Relaxed structures: ScFeCo2C

In ScFeCo2C, a fraction x of the Fe atoms was replaced by Cu. Every composition used one cell of 10 atoms with 2 of these sites, and the atoms and the lattice relaxed.

ScFeCo2C (P4/mmm), spin-polarized, relaxed in rev-vdW-DF2 (VASP):
{"group": "P4/mmm", "cell": {"a": 3.783, "c": 3.809}, "sites": [["C", "1d", 0.5, 0.5, 0.5], ["Co", "2e", 0, 0.5, 0.5], ["Fe", "1c", 0.5, 0.5, 0], ["Sc", "1a", 0, 0, 0]]}

ScFeCo2C (P4/mmm), spin-polarized, relaxed in SOGGA (VASP):
{"group": "P4/mmm", "cell": {"a": 3.75, "c": 3.778}, "sites": [["C", "1d", 0.5, 0.5, 0.5], ["Co", "2e", 0, 0.5, 0.5], ["Fe", "1c", 0.5, 0.5, 0], ["Sc", "1a", 0, 0, 0]]}

ScFeCo2C (P4/mmm), spin-polarized, relaxed in HSE06 (our DFT code) (doubtful):
{"group": "P4/mmm", "cell": {"a": 3.987, "c": 3.883}, "sites": [["C", "1d", 0.5, 0.5, 0.5], ["Co", "2e", 0, 0.5, 0.5], ["Fe", "1c", 0.5, 0.5, 0], ["Sc", "1a", 0, 0, 0]]}

Sc2FeCuCo4C2 (I4/mmm), relaxed in rev-vdW-DF2 (VASP):
{"group": "I4/mmm", "cell": {"a": 5.353, "c": 7.756}, "sites": [["C", "4e", 0, 0, 0.2547], ["Co", "8f", 0.25, 0.25, 0.25], ["Cu", "2a", 0, 0, 0], ["Fe", "2b", 0, 0, 0.5], ["Sc", "4c", 0, 0.5, 0]]}

Sc2FeCuCo4C2 (I4/mmm), relaxed in SOGGA (VASP):
{"group": "I4/mmm", "cell": {"a": 5.308, "c": 7.683}, "sites": [["C", "4e", 0, 0, 0.2545], ["Co", "8f", 0.25, 0.25, 0.25], ["Cu", "2a", 0, 0, 0], ["Fe", "2b", 0, 0, 0.5], ["Sc", "4c", 0, 0.5, 0]]}

ScCuCo2C (P4/mmm), relaxed in PBEsol (our DFT code):
{"group": "P4/mmm", "cell": {"a": 3.781, "c": 3.909}, "sites": [["C", "1d", 0.5, 0.5, 0.5], ["Co", "2e", 0, 0.5, 0.5], ["Cu", "1c", 0.5, 0.5, 0], ["Sc", "1a", 0, 0, 0]]}

ScCuCo2C (P4/mmm), relaxed in rev-vdW-DF2 (VASP):
{"group": "P4/mmm", "cell": {"a": 3.807, "c": 3.939}, "sites": [["C", "1d", 0.5, 0.5, 0.5], ["Co", "2e", 0, 0.5, 0.5], ["Cu", "1c", 0.5, 0.5, 0], ["Sc", "1a", 0, 0, 0]]}

ScCuCo2C (P4/mmm), relaxed in r2SCAN (our DFT code) (doubtful: the cells may be in different spin or electronic states, so their differences needn't come from the stated change):
{"group": "P4/mmm", "cell": {"a": 3.789, "c": 3.95}, "sites": [["C", "1d", 0.5, 0.5, 0.5], ["Co", "2e", 0, 0.5, 0.5], ["Cu", "1c", 0.5, 0.5, 0], ["Sc", "1a", 0, 0, 0]]}

ScCuCo2C (P4/mmm), relaxed in HSE06 (our DFT code) (doubtful: the cells may be in different spin or electronic states, so their differences needn't come from the stated change):
{"group": "P4/mmm", "cell": {"a": 3.772, "c": 3.971}, "sites": [["C", "1d", 0.5, 0.5, 0.5], ["Co", "2e", 0, 0.5, 0.5], ["Cu", "1c", 0.5, 0.5, 0], ["Sc", "1a", 0, 0, 0]]}
